Relaxed structures: Co2NiCu2

Films of Co2NiCu2 with (10-11) faces were cut to different thicknesses. Each has the bulk's composition, and bare surfaces. Indices refer to the conventional cell of the ordered crystal (R-3m). The in-plane lattice was held at the bulk's, and all atoms relaxed.

The (10-11) surface of Co2NiCu2 (R-3m), 4.3 Å film, spin-polarized, relaxed in r2SCAN:
10
Lattice="10.4647 0.0128 0 -0.2959 2.4583 0 0 0 16.8263" pbc="T T F"
Co 8.14 2.227 6.736
Cu 4.008 0.482 7.008
Ni 10.204 1.228 7.394
Cu 5.885 1.955 7.669
Co 1.853 0.223 8.093
Co 8.015 0.965 8.733
Cu 3.687 1.691 9.158
Ni 9.833 2.431 9.433
Cu 5.86 0.705 9.819
Co 1.432 1.419 10.09

The (10-11) surface of Co2NiCu2 (R-3m), 4.3 Å film, spin-polarized, relaxed in PBEsol:
10
Lattice="10.315 0 0 -0.2947 2.4481 0 0 0 16.8263" pbc="T T F"
Co 8.02 2.207 6.69
Cu 3.916 0.471 7.042
Ni 10.052 1.21 7.382
Cu 5.804 1.94 7.639
Co 1.791 0.216 8.184
Co 7.934 0.955 8.642
Cu 3.627 1.678 9.187
Ni 9.694 2.409 9.444
Cu 5.809 0.699 9.784
Co 1.411 1.412 10.136

The (10-11) surface of Co2NiCu2 (R-3m), 6.4 Å film, spin-polarized, relaxed in r2SCAN:
15
Lattice="10.4647 0.0128 0 -0.2959 2.4583 0 0 0 18.9565" pbc="T T F"
Co 8.084 2.22 6.639
Cu 3.959 0.477 6.984
Ni 10.158 1.223 7.401
Cu 5.85 1.951 7.663
Co 1.756 0.211 8.176
Co 8.009 0.964 8.642
Cu 3.689 1.691 9.069
Ni 9.87 2.435 9.478
Cu 5.881 0.708 9.887
Co 1.561 1.435 10.315
Co 7.814 2.188 10.781
Cu 3.721 0.448 11.293
Ni 9.878 1.189 11.556
Cu 5.612 1.923 11.972
Co 1.486 0.179 12.318

The (10-11) surface of Co2NiCu2 (R-3m), 6.4 Å film, spin-polarized, relaxed in PBEsol:
15
Lattice="10.315 0 0 -0.2947 2.4481 0 0 0 18.9565" pbc="T T F"
Co 8.009 2.206 6.693
Cu 3.913 0.471 6.954
Ni 10.037 1.208 7.407
Cu 5.785 1.938 7.682
Co 1.777 0.214 8.179
Co 7.92 0.953 8.669
Cu 3.639 1.68 9.054
Ni 9.726 2.413 9.478
Cu 5.792 0.697 9.902
Co 1.511 1.424 10.287
Co 7.654 2.163 10.777
Cu 3.645 0.439 11.274
Ni 9.709 1.169 11.549
Cu 5.517 1.906 12.002
Co 1.422 0.171 12.263

The (10-11) surface of Co2NiCu2 (R-3m), 8.5 Å film, spin-polarized, relaxed in r2SCAN:
20
Lattice="10.4647 0.0128 0 -0.2959 2.4583 0 0 0 21.0867" pbc="T T F"
Co 8.15 2.228 6.699
Cu 4.007 0.482 6.916
Ni 10.199 1.228 7.429
Cu 5.885 1.955 7.67
Co 1.842 0.222 8.141
Co 8.034 0.967 8.697
Cu 3.718 1.694 9.013
Ni 9.87 2.435 9.501
Cu 5.874 0.707 9.91
Co 1.517 1.43 10.253
Co 7.756 2.181 10.834
Cu 3.695 0.445 11.177
Ni 9.868 1.188 11.586
Cu 5.556 1.916 12.074
Co 1.535 0.185 12.389
Co 7.727 0.93 12.945
Cu 3.388 1.655 13.417
Ni 9.539 2.395 13.657
Cu 5.562 0.67 14.171
Co 1.123 1.382 14.388

The (10-11) surface of Co2NiCu2 (R-3m), 8.5 Å film, spin-polarized, relaxed in PBEsol:
20
Lattice="10.315 0 0 -0.2947 2.4481 0 0 0 21.0867" pbc="T T F"
Co 8.01 2.206 6.691
Cu 3.907 0.47 6.944
Ni 10.035 1.208 7.423
Cu 5.787 1.938 7.668
Co 1.774 0.214 8.202
Co 7.924 0.954 8.66
Cu 3.641 1.68 9.033
Ni 9.717 2.412 9.504
Cu 5.795 0.698 9.895
Co 1.486 1.421 10.287
Co 7.65 2.163 10.8
Cu 3.636 0.438 11.191
Ni 9.734 1.172 11.582
Cu 5.495 1.903 12.054
Co 1.507 0.181 12.427
Co 7.657 0.922 12.885
Cu 3.349 1.645 13.419
Ni 9.416 2.375 13.664
Cu 5.524 0.665 14.143
Co 1.126 1.377 14.396
